Relaxed structures: TiAu2

The amount of Mg in TiAu2 was varied, by putting it in place of one Au atom in cells of 27, 15 and 6 atoms. In each cell the atoms and the lattice relaxed.

Mg substituting for Au in TiAu2 (I4/mmm), 5.56% Mg, spin-polarized, relaxed in PBEsol:
{"group": "I4mm", "cell": {"a": 10.239, "c": 8.514}, "sites": [["Au", "2a", 0, 0, 0.9823], ["Au", "8c", 0.1615, 0.1615, 0.4979], ["Au", "8c", 0.1677, 0.1677, 0.1648], ["Au", "8d", 0, 0.3273, 0.6727], ["Au", "8d", 0, 0.3378, 0.0021], ["Mg", "2a", 0, 0, 0.66], ["Ti", "2a", 0, 0, 0.3142], ["Ti", "8c", 0.1718, 0.1718, 0.8391], ["Ti", "8d", 0, 0.333, 0.3343]]}

Mg substituting for Au in TiAu2 (I4/mmm), 10% Mg, spin-polarized, relaxed in PBEsol:
{"group": "I4", "cell": {"a": 7.636, "c": 8.55}, "sites": [["Au", "2a", 0, 0, 0.8511], ["Au", "8c", 0.101, 0.2958, 0.3681], ["Au", "8c", 0.104, 0.3032, 0.0358], ["Mg", "2a", 0, 0, 0.5257], ["Ti", "2a", 0, 0, 0.1852], ["Ti", "8c", 0.1052, 0.3095, 0.7057]]}

Mg substituting for Au in TiAu2 (I4/mmm), 25% Mg, spin-polarized, relaxed in PBEsol (doubtful: the cells may differ in a second way, such as a distortion that only some of them made, so their differences needn't come from the stated change):
6
Lattice="-3.3276 3.3276 0 3.5107 3.5107 -0.0572 1.7927 1.7927 -4.3048" pbc="T T T"
Ti -1.256 5.365 -4.157
Au -0.118 3.175 -3.021
Au 0.47 7.091 -2.833
Mg 1.586 4.88 -1.623
Au -1.29 5.331 -1.374
Ti -0.131 3.163 -0.137

Mg substituting for Au in TiAu2 (I4/mmm), 25% Mg, spin-polarized, relaxed in HSE06 (doubtful: the cells may differ in a second way, such as a distortion that only some of them made, so their differences needn't come from the stated change):
6
Lattice="-3.3663 3.3663 0 3.5502 3.5502 -0.0732 1.8224 1.8224 -4.3375" pbc="T T T"
Ti -1.253 5.445 -4.194
Au -0.13 3.201 -3.06
Au 0.501 7.199 -2.846
Mg 1.589 4.921 -1.664
Au -1.286 5.412 -1.396
Ti -0.145 3.187 -0.125
